Relaxed structures: CsPbI3

In CsPbI3, every I atom was replaced by F, Cl or Br. Each began in the structure of CsPbI3, and the atoms and the lattice relaxed within its symmetry.

CsPbCl3 (Pm-3m), unstable to distortion according to a learned potential, relaxed in PBEsol (VASP):
{"group": "Pm-3m", "cell": {"a": 5.623}, "sites": [["Cl", "3d", 0, 0, 0.5], ["Cs", "1b", 0.5, 0.5, 0.5], ["Pb", "1a", 0, 0, 0]]}

CsPbBr3 (Pm-3m), held on the lattice of CsPbI3, relaxed in PBEsol (VASP):
{"group": "Pm-3m", "cell": {"a": 6.26}, "sites": [["Br", "3d", 0, 0, 0.5], ["Cs", "1b", 0.5, 0.5, 0.5], ["Pb", "1a", 0, 0, 0]]}
